Relaxed structures: MgCd6ZnSe8

In MgCd6ZnSe8, one Se atom in 16 (next to 3 Cd and 1 Mg) was replaced by S, As or Sb. All runs used one cell of 32 atoms, in which the atoms and the lattice relaxed.

MgCd6ZnSe8 (I-4m2), relaxed in r2SCAN+rVV10 (doubtful: the k-mesh, or the interpolation on it, may be too coarse):
{"group": "I-4m2", "cell": {"a": 8.546, "c": 11.958}, "sites": [["Cd", "4f", 0, 0.5, 0.5005], ["Cd", "8h", 0.2496, 0.2504, 0.75], ["Mg", "2b", 0, 0, 0.5], ["Se", "8i", 0, 0.2377, 0.8812], ["Se", "8i", 0, 0.2445, 0.3779], ["Zn", "2a", 0, 0, 0]]}

S substituting for Se (next to 3 Cd and 1 Mg) in MgCd6ZnSe8 (I-4m2), 1 in 16, relaxed in r2SCAN (doubtful: the k-mesh, or the interpolation on it, may be too coarse):
32
Lattice="-0.0012 6.0537 -6.0537 0 6.0549 6.0549 11.9955 -0.0011 0.0011" pbc="T T T"
Se 1.426 4.616 -4.616
Se 7.447 4.574 -4.574
Cd 0.001 3.029 -3.029
Cd 6.043 2.986 -2.986
Cd 3.017 6.047 -3.033
Cd 8.992 6.051 -3.028
S 7.462 1.481 -1.481
Se 10.51 4.556 -1.472
Se 1.467 7.535 -1.48
Se 1.425 1.44 -1.44
Se 4.589 4.601 -1.441
Se 7.422 7.492 -1.437
Mg 6.064 0.053 -0.053
Zn 11.99 0 0
Cd 3.001 3.027 -0.001
Cd 8.943 2.983 -0.033
Zn 6.001 6.049 0.006
Mg 11.979 6.051 0.004
Cd 3.017 9.088 0.008
Cd 8.992 9.083 0.004
Se 10.551 1.441 1.428
Se 7.431 4.612 1.443
Se 4.555 1.474 1.461
Se 1.461 4.575 1.48
Se 4.589 7.496 1.454
Se 10.51 7.527 1.499
Cd 5.997 3.026 3.029
Cd 11.977 3.028 3.027
Cd 3.001 6.056 3.028
Cd 8.943 6.088 3.072
Se 4.555 4.594 4.581
Se 10.551 4.626 4.614

S substituting for Se (next to 3 Cd and 1 Mg) in MgCd6ZnSe8 (I-4m2), 1 in 16, relaxed in PBEsol (doubtful: the k-mesh, or the interpolation on it, may be too coarse):
32
Lattice="0.0003 6.0162 -6.0163 0 6.0161 6.0162 11.8848 0.0003 -0.0003" pbc="T T T"
Se 1.415 4.585 -4.585
Se 7.382 4.54 -4.54
Cd 0.004 3.01 -3.01
Cd 5.985 2.968 -2.968
Cd 2.99 6.006 -3.015
Cd 8.909 6.015 -3.011
Cd 5.943 9.024 -3.008
S 7.405 1.484 -1.484
Se 10.407 4.522 -1.471
Se 1.464 7.496 -1.48
Se 1.413 1.432 -1.432
Se 4.545 4.57 -1.434
Se 7.356 7.447 -1.431
Mg 6.013 0.059 -0.059
Zn 11.879 0.001 -0.001
Cd 2.974 3.007 -0.003
Cd 8.861 2.965 -0.033
Zn 5.946 6.011 0.005
Mg 11.87 6.016 0
Cd 2.99 9.031 0.01
Cd 8.909 9.027 0.001
Se 10.451 1.435 1.421
Se 7.364 4.581 1.435
Se 4.545 7.45 1.447
Se 4.508 1.469 1.458
Se 1.454 4.539 1.477
Se 10.407 7.487 1.495
Cd 11.863 3.011 3.006
Cd 2.974 6.019 3.009
Cd 8.861 6.049 3.051
Se 4.508 4.558 4.547
Se 10.451 4.596 4.581

S substituting for Se (next to 3 Cd and 1 Mg) in MgCd6ZnSe8 (I-4m2), 1 in 16, relaxed in r2SCAN+rVV10 (doubtful: the k-mesh, or the interpolation on it, may be too coarse):
32
Lattice="-0.001 6.0265 -6.0265 0 6.0276 6.0276 11.9253 -0.001 0.001" pbc="T T T"
Se 1.418 4.596 -4.596
Se 7.402 4.554 -4.554
Cd 0.003 3.016 -3.016
Cd 6.007 2.972 -2.972
Cd 3 6.018 -3.019
Cd 8.94 6.025 -3.014
Cd 5.962 9.039 -3.011
S 7.419 1.475 -1.475
Se 10.449 4.535 -1.466
Se 1.46 7.501 -1.474
Se 1.416 1.433 -1.433
Se 4.563 4.58 -1.435
Se 7.378 7.458 -1.43
Mg 6.029 0.053 -0.053
Zn 11.92 0 0
Cd 2.983 3.013 -0.002
Cd 8.89 2.97 -0.032
Zn 5.965 6.022 0.006
Mg 11.908 6.025 0.003
Cd 3 9.047 0.009
Cd 8.94 9.042 0.003
Se 10.49 1.435 1.421
Se 7.387 4.591 1.436
Se 4.563 7.462 1.447
Se 4.529 1.467 1.454
Se 1.452 4.554 1.473
Se 10.449 7.493 1.493
Cd 11.904 3.014 3.013
Cd 2.983 6.03 3.014
Cd 8.89 6.059 3.058
Se 4.529 4.574 4.561
Se 10.49 4.606 4.593

S substituting for Se (next to 3 Cd and 1 Mg) in MgCd6ZnSe8 (I-4m2), 1 in 16, relaxed in HSE06 (doubtful):
32
Lattice="-0.0009 6.0461 -6.0461 0 6.047 6.047 12.0931 -0.0009 0.0009" pbc="T T T"
Se 1.444 4.604 -4.604
Se 7.512 4.568 -4.568
Cd 0 3.024 -3.024
Cd 6.091 2.983 -2.983
Cd 3.041 6.04 -3.029
Cd 9.066 6.042 -3.024
S 7.526 1.481 -1.481
Se 10.594 4.549 -1.471
Se 1.482 7.526 -1.479
Se 1.443 1.443 -1.443
Se 4.62 4.589 -1.445
Se 7.489 7.489 -1.442
Mg 6.115 0.055 -0.055
Zn 12.087 0 0
Cd 3.026 3.022 0
Cd 9.016 2.98 -0.033
Zn 6.049 6.042 0.005
Mg 12.077 6.044 0.003
Cd 3.041 9.076 0.007
Cd 9.066 9.071 0.005
Se 10.631 1.445 1.432
Se 7.495 4.6 1.447
Se 4.59 1.472 1.46
Se 1.476 4.568 1.479
Se 4.62 7.492 1.458
Se 10.594 7.518 1.498
Cd 6.044 3.023 3.024
Cd 12.075 3.025 3.022
Cd 3.026 6.047 3.025
Cd 9.016 6.08 3.067
Se 4.59 4.587 4.575
Se 10.631 4.615 4.602

S substituting for Se (next to 3 Cd and 1 Mg) in MgCd6ZnSe8 (I-4m2), 1 in 16, relaxed in HISS (doubtful):
32
Lattice="-0.0006 6.0114 -6.0114 0 6.012 6.012 12.0285 -0.0006 0.0005" pbc="T T T"
Se 1.436 4.578 -4.578
Se 7.475 4.54 -4.54
Cd 0.001 3.007 -3.007
Cd 6.059 2.966 -2.966
Cd 3.025 6.004 -3.012
Cd 9.018 6.009 -3.007
Cd 6.012 9.016 -3.004
S 7.489 1.476 -1.476
Se 10.535 4.521 -1.466
Se 1.477 7.485 -1.473
Se 1.434 1.434 -1.434
Se 4.596 4.563 -1.437
Se 7.448 7.445 -1.433
Mg 6.082 0.055 -0.055
Zn 12.023 0 0
Cd 3.009 3.005 -0.001
Cd 8.968 2.963 -0.033
Zn 6.016 6.007 0.005
Mg 12.013 6.009 0.003
Cd 3.025 9.024 0.008
Cd 9.018 9.019 0.003
Se 10.575 1.437 1.423
Se 7.454 4.574 1.438
Se 4.596 7.449 1.449
Se 4.562 1.466 1.454
Se 1.471 4.54 1.472
Se 10.535 7.478 1.491
Cd 12.01 3.008 3.004
Cd 3.009 6.013 3.007
Cd 8.968 6.045 3.049
Se 4.562 4.558 4.546
Se 10.575 4.589 4.575

As substituting for Se (next to 3 Cd and 1 Mg) in MgCd6ZnSe8 (I-4m2), 1 in 16, spin-polarized, relaxed in r2SCAN (doubtful: the k-mesh, or the interpolation on it, may be too coarse):
32
Lattice="0.0078 6.0259 -6.0259 0 6.0238 6.0238 12.2164 0.0077 -0.0077" pbc="T T T"
Zn 0.019 6.022 -6.022
Mg 6.016 6.004 -6.004
Se 1.472 4.593 -4.593
Se 7.594 4.554 -4.554
Se 4.597 7.519 -4.524
Cd 0.014 3.018 -3.018
Cd 6.108 2.98 -2.98
Cd 3.046 6.028 -2.998
Cd 9.171 6.043 -3.033
Se 10.738 4.573 -1.492
Se 1.482 7.494 -1.47
Se 4.597 10.548 -1.495
Se 1.459 1.435 -1.435
As 7.568 1.449 -1.449
Se 4.662 4.605 -1.433
Se 7.573 7.465 -1.441
Cd 9.179 2.968 -0.081
Cd 3.057 3.023 -0.012
Zn 6.13 6.023 0.001
Mg 12.219 6.031 -0.007
Cd 3.046 9.022 -0.004
Cd 9.171 9.057 -0.02
Se 10.78 1.44 1.425
Se 7.612 4.603 1.421
Se 4.662 7.457 1.418
Se 1.495 4.557 1.467
Se 10.738 7.515 1.451
Cd 0.005 3.018 3.006
Cd 6.144 3.031 2.993
Cd 3.057 6.036 3.001
Cd 9.179 6.104 3.056
Se 10.78 4.599 4.583

As substituting for Se (next to 3 Cd and 1 Mg) in MgCd6ZnSe8 (I-4m2), 1 in 16, spin-polarized, relaxed in PBEsol (doubtful: the k-mesh, or the interpolation on it, may be too coarse):
32
Lattice="0.0042 5.9872 -5.9871 -0.0001 5.9862 5.9861 12.1021 0.0041 -0.0043" pbc="T T T"
Zn 0.014 5.984 -5.984
Mg 5.958 5.96 -5.96
Se 1.457 4.561 -4.561
Se 7.529 4.512 -4.512
Se 4.546 7.479 -4.486
Cd 0.014 2.998 -2.998
Cd 6.05 2.955 -2.954
Cd 3.013 5.989 -2.978
Cd 9.083 6.004 -3.011
Se 10.626 4.531 -1.485
Se 1.468 7.452 -1.466
Se 4.546 10.472 -1.493
Se 1.448 1.428 -1.428
As 7.498 1.442 -1.442
Se 4.616 4.576 -1.428
Se 7.503 7.419 -1.433
Cd 9.086 2.943 -0.074
Cd 3.032 3.004 -0.015
Zn 6.071 5.983 0.003
Mg 12.101 5.986 0
Cd 3.013 8.965 -0.003
Cd 9.083 8.998 -0.017
Se 10.676 1.433 1.419
Se 7.544 4.572 1.414
Se 4.616 7.415 1.41
Se 1.491 4.52 1.466
Se 10.626 7.471 1.455
Cd 0.004 3 2.986
Cd 6.092 3.012 2.974
Cd 3.032 6.001 2.982
Cd 9.086 6.06 3.043
Se 10.676 4.567 4.553

As substituting for Se (next to 3 Cd and 1 Mg) in MgCd6ZnSe8 (I-4m2), 1 in 16, spin-polarized, relaxed in r2SCAN+rVV10 (doubtful: the k-mesh, or the interpolation on it, may be too coarse):
32
Lattice="0.0088 5.9947 -5.9947 0 5.9921 5.9921 12.1599 0.0088 -0.0088" pbc="T T T"
Zn 0.021 5.991 -5.991
Mg 5.981 5.97 -5.97
Se 1.468 4.569 -4.569
Se 7.559 4.531 -4.531
Se 4.575 7.483 -4.496
Cd 0.017 3.003 -3.003
Cd 6.082 2.966 -2.966
Cd 3.031 5.996 -2.98
Cd 9.13 6.017 -3.021
Se 10.686 4.549 -1.487
Se 1.471 7.454 -1.462
Se 4.575 10.488 -1.491
Se 1.453 1.427 -1.427
As 7.526 1.437 -1.437
Se 4.644 4.583 -1.426
Se 7.54 7.426 -1.434
Cd 9.135 2.951 -0.084
Cd 3.046 3.008 -0.015
Zn 6.105 5.991 0.001
Mg 12.159 5.999 -0.007
Cd 3.031 8.972 -0.004
Cd 9.13 9.013 -0.024
Se 10.731 1.435 1.414
Se 7.584 4.581 1.411
Se 4.644 7.418 1.409
Se 10.686 7.479 1.443
Se 1.49 4.534 1.458
Cd 0.005 3.004 2.988
Cd 6.122 3.018 2.974
Cd 3.046 6.007 2.984
Cd 9.135 6.076 3.041
Se 10.731 4.578 4.557

Sb substituting for Se (next to 3 Cd and 1 Mg) in MgCd6ZnSe8 (I-4m2), 1 in 16, spin-polarized, relaxed in r2SCAN (doubtful: the k-mesh, or the interpolation on it, may be too coarse):
32
Lattice="0.0074 6.0519 -6.0519 0 6.0485 6.0485 12.2785 0.0074 -0.0074" pbc="T T T"
Zn 0.032 6.047 -6.047
Mg 5.924 5.942 -5.942
Se 1.483 4.611 -4.611
Se 7.639 4.579 -4.579
Se 10.875 7.49 -4.599
Se 4.585 7.564 -4.514
Cd 6.059 3.056 -3.056
Cd 0.02 3.031 -3.031
Cd 3.034 6.059 -2.999
Cd 9.218 6.078 -3.045
Se 10.823 4.621 -1.514
Se 1.483 7.523 -1.474
Se 4.585 10.563 -1.516
Se 1.468 1.443 -1.443
Sb 7.61 1.443 -1.443
Se 4.658 4.646 -1.434
Se 7.612 7.498 -1.45
Se 10.875 10.648 -1.442
Cd 3.067 3.038 -0.015
Cd 9.324 3.053 -0.013
Mg 0.023 6.052 -0.004
Zn 6.155 6.055 -0.006
Cd 3.034 9.048 -0.01
Cd 9.218 9.094 -0.03
Se 7.644 4.624 1.424
Se 4.658 7.483 1.402
Se 10.823 7.563 1.427
Se 1.504 4.576 1.473
Cd 0.031 3.025 3.023
Cd 6.18 3.042 3.006
Cd 3.067 6.064 3.011
Cd 9.324 6.061 2.995

Sb substituting for Se (next to 3 Cd and 1 Mg) in MgCd6ZnSe8 (I-4m2), 1 in 16, spin-polarized, relaxed in PBEsol (doubtful: the k-mesh, or the interpolation on it, may be too coarse):
32
Lattice="0.0034 6.0107 -6.0107 0 6.0095 6.0095 12.1626 0.0033 -0.0033" pbc="T T T"
Zn 0.028 6.007 -6.007
Mg 5.852 5.884 -5.884
Se 1.469 4.579 -4.579
Se 10.766 7.441 -4.566
Se 7.58 4.535 -4.535
Se 4.532 7.525 -4.471
Cd 0.024 3.011 -3.011
Cd 6.004 3.03 -3.03
Cd 3 6.019 -2.976
Cd 9.132 6.039 -3.022
Se 10.709 4.576 -1.509
Se 1.464 7.477 -1.467
Se 4.532 10.481 -1.516
Se 1.458 1.436 -1.436
Sb 7.524 1.423 -1.423
Se 4.614 4.615 -1.429
Se 7.542 7.45 -1.44
Se 10.766 10.576 -1.432
Cd 3.042 3.018 -0.02
Cd 9.226 3.024 -0.012
Mg 0.015 6.005 0.004
Zn 6.096 6.014 -0.005
Cd 3 8.986 -0.01
Cd 9.132 9.032 -0.03
Se 7.575 4.593 1.416
Se 4.614 7.439 1.394
Se 10.709 7.518 1.434
Se 1.501 4.538 1.472
Cd 0.029 3.007 3.003
Cd 6.132 3.023 2.986
Cd 3.042 6.029 2.992
Cd 9.226 6.022 2.985

Sb substituting for Se (next to 3 Cd and 1 Mg) in MgCd6ZnSe8 (I-4m2), 1 in 16, spin-polarized, relaxed in r2SCAN+rVV10 (doubtful: the k-mesh, or the interpolation on it, may be too coarse):
32
Lattice="0.0078 6.0192 -6.0192 0 6.016 6.016 12.2215 0.0078 -0.0078" pbc="T T T"
Zn 0.033 6.014 -6.014
Mg 5.886 5.905 -5.905
Se 1.479 4.586 -4.586
Se 7.604 4.555 -4.555
Se 10.826 7.45 -4.576
Se 4.562 7.528 -4.484
Cd 0.024 3.015 -3.015
Cd 6.03 3.04 -3.04
Cd 3.019 6.026 -2.98
Cd 9.175 6.049 -3.032
Se 10.771 4.597 -1.51
Se 1.471 7.48 -1.465
Se 4.562 10.5 -1.512
Se 1.462 1.434 -1.434
Sb 7.567 1.43 -1.43
Se 4.64 4.624 -1.426
Se 7.577 7.458 -1.442
Se 10.826 10.592 -1.434
Cd 3.055 3.022 -0.018
Cd 9.281 3.035 -0.016
Mg 0.018 6.017 -0.001
Zn 6.131 6.022 -0.006
Cd 3.019 8.996 -0.01
Cd 9.175 9.048 -0.033
Se 7.615 4.602 1.414
Se 4.64 7.441 1.392
Se 10.771 7.526 1.419
Se 1.499 4.552 1.464
Cd 0.031 3.01 3.006
Cd 6.16 3.029 2.987
Cd 3.055 6.034 2.994
Cd 9.281 6.032 2.981
